Relaxed structures: AlB7N6P2

Hydrostatic pressure was applied to AlB7N6P2. The atoms and the lattice relaxed at each pressure.

AlB7N6P2 (Cm), at 1.5 GPa, relaxed in PBE+D3(BJ) (VASP):
{"group": "Cm", "cell": {"a": 25.651, "b": 2.719, "c": 4.781, "beta": 95.96}, "sites": [["Al", "2a", 0.001, 0.5, 0.4558], ["B", "2a", 0.1134, 0, 0.7823], ["B", "2a", 0.1158, 0.5, 0.2088], ["B", "2a", 0.2564, 0.5, 0.7788], ["B", "2a", 0.2582, 0, 0.3543], ["B", "2a", 0.378, 0.5, 0.5597], ["B", "2a", 0.3789, 0, 0.0595], ["B", "2a", 0.4966, 0.5, 0.9544], ["N", "2a", 0.0059, 0, 0.6719], ["N", "2a", 0.1106, 0.5, 0.9107], ["N", "2a", 0.2632, 0.5, 0.4868], ["N", "2a", 0.3783, 0, 0.7248], ["N", "2a", 0.3786, 0.5, 0.2261], ["N", "2a", 0.4925, 0, 0.0888], ["P", "2a", 0.1363, 0, 0.4285], ["P", "2a", 0.2361, 0, 0.9754]]}

AlB7N6P2 (Cm), at 3 GPa, relaxed in PBE+D3(BJ) (VASP):
{"group": "Cm", "cell": {"a": 24.847, "b": 2.714, "c": 4.78, "beta": 96.23}, "sites": [["Al", "2a", 0.0013, 0.5, 0.4553], ["B", "2a", 0.1141, 0, 0.7835], ["B", "2a", 0.1154, 0.5, 0.2092], ["B", "2a", 0.2568, 0.5, 0.7796], ["B", "2a", 0.2573, 0, 0.355], ["B", "2a", 0.3778, 0.5, 0.5592], ["B", "2a", 0.3789, 0, 0.059], ["B", "2a", 0.4965, 0.5, 0.9541], ["N", "2a", 0.006, 0, 0.672], ["N", "2a", 0.1113, 0.5, 0.9115], ["N", "2a", 0.2629, 0.5, 0.4871], ["N", "2a", 0.3781, 0, 0.7241], ["N", "2a", 0.3785, 0.5, 0.2257], ["N", "2a", 0.4923, 0, 0.0883], ["P", "2a", 0.1369, 0, 0.4285], ["P", "2a", 0.236, 0, 0.9747]]}
